Relaxed structures: Cd3Hg3S4Te2

In Cd3Hg3S4Te2, every Cd atom was replaced by Zn or Pb. Each began in the structure of Cd3Hg3S4Te2, and the atoms and the lattice relaxed within its symmetry.

Cd3Hg3S4Te2 (P3m1), relaxed in PBEsol (VASP):
{"group": "P3m1", "cell": {"a": 4.289, "c": 21.124}, "sites": [["Cd", "1a", 0, 0, 0.1542], ["Cd", "1c", "2/3", "1/3", 0.0001], ["Cd", "1c", "2/3", "1/3", 0.6556], ["Hg", "1a", 0, 0, 0.5003], ["Hg", "1a", 0, 0, 0.8468], ["Hg", "1c", "2/3", "1/3", 0.3453], ["S", "1a", 0, 0, 0.6221], ["S", "1a", 0, 0, 0.9667], ["S", "1c", "2/3", "1/3", 0.1205], ["S", "1c", "2/3", "1/3", 0.4649], ["Te", "1a", 0, 0, 0.2879], ["Te", "1c", "2/3", "1/3", 0.7895]]}

Cd3Hg3S4Te2 (P3m1), relaxed in SOGGA (VASP):
{"group": "P3m1", "cell": {"a": 4.272, "c": 21.02}, "sites": [["Cd", "1a", 0, 0, 0.154], ["Cd", "1c", "2/3", "1/3", 0], ["Cd", "1c", "2/3", "1/3", 0.6554], ["Hg", "1a", 0, 0, 0.5001], ["Hg", "1a", 0, 0, 0.8469], ["Hg", "1c", "2/3", "1/3", 0.3455], ["S", "1a", 0, 0, 0.622], ["S", "1a", 0, 0, 0.9668], ["S", "1c", "2/3", "1/3", 0.1205], ["S", "1c", "2/3", "1/3", 0.4651], ["Te", "1a", 0, 0, 0.288], ["Te", "1c", "2/3", "1/3", 0.7895]]}

Zn3Hg3S4Te2 (P3m1), relaxed in PBEsol (VASP):
{"group": "P3m1", "cell": {"a": 4.087, "c": 20.746}, "sites": [["Hg", "1a", 0, 0, 0.5069], ["Hg", "1a", 0, 0, 0.8537], ["Hg", "1c", "2/3", "1/3", 0.3417], ["S", "1a", 0, 0, 0.6294], ["S", "1a", 0, 0, 0.9741], ["S", "1c", "2/3", "1/3", 0.1169], ["S", "1c", "2/3", "1/3", 0.461], ["Te", "1a", 0, 0, 0.2736], ["Te", "1c", "2/3", "1/3", 0.7859], ["Zn", "1a", 0, 0, 0.1469], ["Zn", "1c", "2/3", "1/3", 0.0046], ["Zn", "1c", "2/3", "1/3", 0.6592]]}

Zn3Hg3S4Te2 (P3m1), relaxed in SOGGA (VASP):
{"group": "P3m1", "cell": {"a": 4.065, "c": 20.664}, "sites": [["Hg", "1a", 0, 0, 0.5071], ["Hg", "1a", 0, 0, 0.854], ["Hg", "1c", "2/3", "1/3", 0.3419], ["S", "1a", 0, 0, 0.6295], ["S", "1a", 0, 0, 0.9742], ["S", "1c", "2/3", "1/3", 0.1169], ["S", "1c", "2/3", "1/3", 0.4611], ["Te", "1a", 0, 0, 0.2734], ["Te", "1c", "2/3", "1/3", 0.7858], ["Zn", "1a", 0, 0, 0.1466], ["Zn", "1c", "2/3", "1/3", 0.0045], ["Zn", "1c", "2/3", "1/3", 0.659]]}

Pb3Hg3S4Te2 (P3m1), unstable to distortion according to a learned potential, relaxed in PBEsol (VASP):
{"group": "P3m1", "cell": {"a": 4.462, "c": 23.089}, "sites": [["Hg", "1a", 0, 0, 0.4925], ["Hg", "1a", 0, 0, 0.8394], ["Hg", "1c", "2/3", "1/3", 0.3563], ["Pb", "1a", 0, 0, 0.1695], ["Pb", "1c", "2/3", "1/3", 0.6513], ["Pb", "1c", "2/3", "1/3", 0.9957], ["S", "1a", 0, 0, 0.6057], ["S", "1a", 0, 0, 0.9505], ["S", "1c", "2/3", "1/3", 0.1208], ["S", "1c", "2/3", "1/3", 0.4681], ["Te", "1a", 0, 0, 0.3105], ["Te", "1c", "2/3", "1/3", 0.7937]]}

Pb3Hg3S4Te2 (P3m1), unstable to distortion according to a learned potential, relaxed in SOGGA (VASP):
{"group": "P3m1", "cell": {"a": 4.438, "c": 23.044}, "sites": [["Hg", "1a", 0, 0, 0.4921], ["Hg", "1a", 0, 0, 0.8394], ["Hg", "1c", "2/3", "1/3", 0.3569], ["Pb", "1a", 0, 0, 0.17], ["Pb", "1c", "2/3", "1/3", 0.6512], ["Pb", "1c", "2/3", "1/3", 0.9957], ["S", "1a", 0, 0, 0.6051], ["S", "1a", 0, 0, 0.9501], ["S", "1c", "2/3", "1/3", 0.1208], ["S", "1c", "2/3", "1/3", 0.4683], ["Te", "1a", 0, 0, 0.3109], ["Te", "1c", "2/3", "1/3", 0.7936]]}

Pb3Hg3S4Te2 (P3m1), unstable to distortion according to a learned potential, relaxed in r2SCAN+rVV10 (VASP):
{"group": "P3m1", "cell": {"a": 4.456, "c": 23.398}, "sites": [["Hg", "1a", 0, 0, 0.4917], ["Hg", "1a", 0, 0, 0.8393], ["Hg", "1c", "2/3", "1/3", 0.3574], ["Pb", "1a", 0, 0, 0.1704], ["Pb", "1c", "2/3", "1/3", 0.6512], ["Pb", "1c", "2/3", "1/3", 0.9961], ["S", "1a", 0, 0, 0.6046], ["S", "1a", 0, 0, 0.9498], ["S", "1c", "2/3", "1/3", 0.121], ["S", "1c", "2/3", "1/3", 0.4685], ["Te", "1a", 0, 0, 0.3109], ["Te", "1c", "2/3", "1/3", 0.7932]]}

Zn3Hg3S4Te2 (P3m1), held on the lattice of Cd3Hg3S4Te2, relaxed in r2SCAN (VASP):
{"group": "P3m1", "cell": {"a": 4.331, "c": 21.276}, "sites": [["Hg", "1a", 0, 0, 0.5039], ["Hg", "1a", 0, 0, 0.8511], ["Hg", "1c", "2/3", "1/3", 0.3389], ["S", "1a", 0, 0, 0.6284], ["S", "1a", 0, 0, 0.9736], ["S", "1c", "2/3", "1/3", 0.1175], ["S", "1c", "2/3", "1/3", 0.4609], ["Te", "1a", 0, 0, 0.2767], ["Te", "1c", "2/3", "1/3", 0.7883], ["Zn", "1a", 0, 0, 0.1488], ["Zn", "1c", "2/3", "1/3", 0.0062], ["Zn", "1c", "2/3", "1/3", 0.6597]]}

Zn3Hg3S4Te2 (P3m1), held on the lattice of Cd3Hg3S4Te2, relaxed in PBEsol (VASP):
{"group": "P3m1", "cell": {"a": 4.29, "c": 21.121}, "sites": [["Hg", "1a", 0, 0, 0.5041], ["Hg", "1a", 0, 0, 0.8512], ["Hg", "1c", "2/3", "1/3", 0.3395], ["S", "1a", 0, 0, 0.6284], ["S", "1a", 0, 0, 0.9733], ["S", "1c", "2/3", "1/3", 0.1175], ["S", "1c", "2/3", "1/3", 0.4612], ["Te", "1a", 0, 0, 0.277], ["Te", "1c", "2/3", "1/3", 0.7884], ["Zn", "1a", 0, 0, 0.1485], ["Zn", "1c", "2/3", "1/3", 0.0055], ["Zn", "1c", "2/3", "1/3", 0.6595]]}

Zn3Hg3S4Te2 (P3m1), held on the lattice of Cd3Hg3S4Te2, relaxed in SOGGA (VASP):
{"group": "P3m1", "cell": {"a": 4.272, "c": 21.02}, "sites": [["Hg", "1a", 0, 0, 0.5041], ["Hg", "1a", 0, 0, 0.8513], ["Hg", "1c", "2/3", "1/3", 0.3397], ["S", "1a", 0, 0, 0.6285], ["S", "1a", 0, 0, 0.9734], ["S", "1c", "2/3", "1/3", 0.1176], ["S", "1c", "2/3", "1/3", 0.4613], ["Te", "1a", 0, 0, 0.2769], ["Te", "1c", "2/3", "1/3", 0.7884], ["Zn", "1a", 0, 0, 0.1482], ["Zn", "1c", "2/3", "1/3", 0.0053], ["Zn", "1c", "2/3", "1/3", 0.6594]]}
